Relaxed structures: Rb2TlTaSe4

In Rb2TlTaSe4, every Rb atom was replaced by Na, K or Cs. Each began in the structure of Rb2TlTaSe4, and the atoms and the lattice relaxed within its symmetry.

Rb2TlTaSe4 (I-42m), relaxed in PBEsol (our DFT code):
{"group": "I-42m", "cell": {"a": 8.208, "c": 7.831}, "sites": [["Rb", "4c", 0, 0.5, 0], ["Se", "8i", 0.1643, 0.1643, 0.6867], ["Ta", "2b", 0, 0, 0.5], ["Tl", "2a", 0, 0, 0]]}

Rb2TlTaSe4 (I-42m), relaxed in LDA (GPAW):
{"group": "I-42m", "cell": {"a": 8.016, "c": 7.682}, "sites": [["Rb", "4c", 0, 0.5, 0], ["Se", "8i", 0.1664, 0.1664, 0.6902], ["Ta", "2b", 0, 0, 0.5], ["Tl", "2a", 0, 0, 0]]}

Rb2TlTaSe4 (I-42m), relaxed in r2SCAN+D3(BJ)-ATM (our DFT code):
{"group": "I-42m", "cell": {"a": 8.251, "c": 7.902}, "sites": [["Rb", "4c", 0, 0.5, 0], ["Se", "8i", 0.1645, 0.1645, 0.6836], ["Ta", "2b", 0, 0, 0.5], ["Tl", "2a", 0, 0, 0]]}

Rb2TlTaSe4 (I-42m), relaxed in TM (VASP):
{"group": "I-42m", "cell": {"a": 8.175, "c": 7.854}, "sites": [["Rb", "4c", 0, 0.5, 0], ["Se", "8i", 0.1661, 0.1661, 0.6855], ["Ta", "2b", 0, 0, 0.5], ["Tl", "2a", 0, 0, 0]]}

Rb2TlTaSe4 (I-42m), relaxed in rev-vdW-DF2 (CP2K):
{"group": "I-42m", "cell": {"a": 8.267, "c": 7.956}, "sites": [["Rb", "4c", 0, 0.5, 0], ["Se", "8i", 0.1658, 0.1658, 0.6837], ["Ta", "2b", 0, 0, 0.5], ["Tl", "2a", 0, 0, 0]]}

Na2TlTaSe4 (I-42m), relaxed in PBEsol (our DFT code):
{"group": "I-42m", "cell": {"a": 7.313, "c": 7.971}, "sites": [["Na", "4c", 0, 0.5, 0], ["Se", "8i", 0.1883, 0.1883, 0.6768], ["Ta", "2b", 0, 0, 0.5], ["Tl", "2a", 0, 0, 0]]}

Na2TlTaSe4 (I-42m), relaxed in LDA (GPAW):
{"group": "I-42m", "cell": {"a": 7.166, "c": 7.858}, "sites": [["Na", "4c", 0, 0.5, 0], ["Se", "8i", 0.1907, 0.1907, 0.6783], ["Ta", "2b", 0, 0, 0.5], ["Tl", "2a", 0, 0, 0]]}

Na2TlTaSe4 (I-42m), relaxed in r2SCAN+D3(BJ)-ATM (our DFT code):
{"group": "I-42m", "cell": {"a": 7.338, "c": 8.09}, "sites": [["Na", "4c", 0, 0.5, 0], ["Se", "8i", 0.189, 0.189, 0.6717], ["Ta", "2b", 0, 0, 0.5], ["Tl", "2a", 0, 0, 0]]}

Na2TlTaSe4 (I-42m), relaxed in TM (VASP):
{"group": "I-42m", "cell": {"a": 7.289, "c": 8.019}, "sites": [["Na", "4c", 0, 0.5, 0], ["Se", "8i", 0.1902, 0.1902, 0.6748], ["Ta", "2b", 0, 0, 0.5], ["Tl", "2a", 0, 0, 0]]}

Na2TlTaSe4 (I-42m), relaxed in rev-vdW-DF2 (CP2K):
{"group": "I-42m", "cell": {"a": 7.382, "c": 8.134}, "sites": [["Na", "4c", 0, 0.5, 0], ["Se", "8i", 0.189, 0.189, 0.6735], ["Ta", "2b", 0, 0, 0.5], ["Tl", "2a", 0, 0, 0]]}

K2TlTaSe4 (I-42m), relaxed in PBEsol (our DFT code):
{"group": "I-42m", "cell": {"a": 7.923, "c": 7.837}, "sites": [["K", "4c", 0, 0.5, 0], ["Se", "8i", 0.171, 0.171, 0.6851], ["Ta", "2b", 0, 0, 0.5], ["Tl", "2a", 0, 0, 0]]}

K2TlTaSe4 (I-42m), relaxed in LDA (GPAW):
{"group": "I-42m", "cell": {"a": 7.725, "c": 7.698}, "sites": [["K", "4c", 0, 0.5, 0], ["Se", "8i", 0.1736, 0.1736, 0.688], ["Ta", "2b", 0, 0, 0.5], ["Tl", "2a", 0, 0, 0]]}

K2TlTaSe4 (I-42m), relaxed in r2SCAN+D3(BJ)-ATM (our DFT code):
{"group": "I-42m", "cell": {"a": 7.952, "c": 7.913}, "sites": [["K", "4c", 0, 0.5, 0], ["Se", "8i", 0.1715, 0.1715, 0.6817], ["Ta", "2b", 0, 0, 0.5], ["Tl", "2a", 0, 0, 0]]}

K2TlTaSe4 (I-42m), relaxed in TM (VASP):
{"group": "I-42m", "cell": {"a": 7.883, "c": 7.862}, "sites": [["K", "4c", 0, 0.5, 0], ["Se", "8i", 0.173, 0.173, 0.6839], ["Ta", "2b", 0, 0, 0.5], ["Tl", "2a", 0, 0, 0]]}

K2TlTaSe4 (I-42m), relaxed in rev-vdW-DF2 (CP2K):
{"group": "I-42m", "cell": {"a": 7.971, "c": 7.969}, "sites": [["K", "4c", 0, 0.5, 0], ["Se", "8i", 0.1727, 0.1727, 0.6817], ["Ta", "2b", 0, 0, 0.5], ["Tl", "2a", 0, 0, 0]]}

Cs2TlTaSe4 (I-42m), relaxed in PBEsol (our DFT code):
{"group": "I-42m", "cell": {"a": 8.547, "c": 7.834}, "sites": [["Cs", "4c", 0, 0.5, 0], ["Se", "8i", 0.1574, 0.1574, 0.687], ["Ta", "2b", 0, 0, 0.5], ["Tl", "2a", 0, 0, 0]]}

Cs2TlTaSe4 (I-42m), relaxed in LDA (GPAW):
{"group": "I-42m", "cell": {"a": 8.37, "c": 7.677}, "sites": [["Cs", "4c", 0, 0.5, 0], ["Se", "8i", 0.1589, 0.1589, 0.6907], ["Ta", "2b", 0, 0, 0.5], ["Tl", "2a", 0, 0, 0]]}

Cs2TlTaSe4 (I-42m), relaxed in r2SCAN+D3(BJ)-ATM (our DFT code):
{"group": "I-42m", "cell": {"a": 8.625, "c": 7.918}, "sites": [["Cs", "4c", 0, 0.5, 0], ["Se", "8i", 0.1569, 0.1569, 0.6839], ["Ta", "2b", 0, 0, 0.5], ["Tl", "2a", 0, 0, 0]]}

Cs2TlTaSe4 (I-42m), relaxed in TM (VASP):
{"group": "I-42m", "cell": {"a": 8.534, "c": 7.868}, "sites": [["Cs", "4c", 0, 0.5, 0], ["Se", "8i", 0.1586, 0.1586, 0.6859], ["Ta", "2b", 0, 0, 0.5], ["Tl", "2a", 0, 0, 0]]}

Cs2TlTaSe4 (I-42m), relaxed in rev-vdW-DF2 (CP2K):
{"group": "I-42m", "cell": {"a": 8.61, "c": 7.976}, "sites": [["Cs", "4c", 0, 0.5, 0], ["Se", "8i", 0.1586, 0.1586, 0.6842], ["Ta", "2b", 0, 0, 0.5], ["Tl", "2a", 0, 0, 0]]}

K2TlTaSe4 (I-42m), held on the lattice of Rb2TlTaSe4, relaxed in r2SCAN (our DFT code):
{"group": "I-42m", "cell": {"a": 8.337, "c": 7.959}, "sites": [["K", "4c", 0, 0.5, 0], ["Se", "8i", 0.165, 0.165, 0.679], ["Ta", "2b", 0, 0, 0.5], ["Tl", "2a", 0, 0, 0]]}

K2TlTaSe4 (I-42m), held on the lattice of Rb2TlTaSe4, relaxed in PBEsol (our DFT code):
{"group": "I-42m", "cell": {"a": 8.208, "c": 7.831}, "sites": [["K", "4c", 0, 0.5, 0], ["Se", "8i", 0.1662, 0.1662, 0.6837], ["Ta", "2b", 0, 0, 0.5], ["Tl", "2a", 0, 0, 0]]}

K2TlTaSe4 (I-42m), held on the lattice of Rb2TlTaSe4, relaxed in LDA (GPAW):
{"group": "I-42m", "cell": {"a": 8.016, "c": 7.682}, "sites": [["K", "4c", 0, 0.5, 0], ["Se", "8i", 0.1688, 0.1688, 0.6863], ["Ta", "2b", 0, 0, 0.5], ["Tl", "2a", 0, 0, 0]]}

K2TlTaSe4 (I-42m), held on the lattice of Rb2TlTaSe4, relaxed in r2SCAN+D3(BJ)-ATM (our DFT code):
{"group": "I-42m", "cell": {"a": 8.252, "c": 7.902}, "sites": [["K", "4c", 0, 0.5, 0], ["Se", "8i", 0.1667, 0.1667, 0.68], ["Ta", "2b", 0, 0, 0.5], ["Tl", "2a", 0, 0, 0]]}

K2TlTaSe4 (I-42m), held on the lattice of Rb2TlTaSe4, relaxed in TM (VASP):
{"group": "I-42m", "cell": {"a": 8.175, "c": 7.854}, "sites": [["K", "4c", 0, 0.5, 0], ["Se", "8i", 0.1684, 0.1684, 0.6817], ["Ta", "2b", 0, 0, 0.5], ["Tl", "2a", 0, 0, 0]]}

K2TlTaSe4 (I-42m), held on the lattice of Rb2TlTaSe4, relaxed in rev-vdW-DF2 (CP2K):
{"group": "I-42m", "cell": {"a": 8.267, "c": 7.957}, "sites": [["K", "4c", 0, 0.5, 0], ["Se", "8i", 0.168, 0.168, 0.6799], ["Ta", "2b", 0, 0, 0.5], ["Tl", "2a", 0, 0, 0]]}
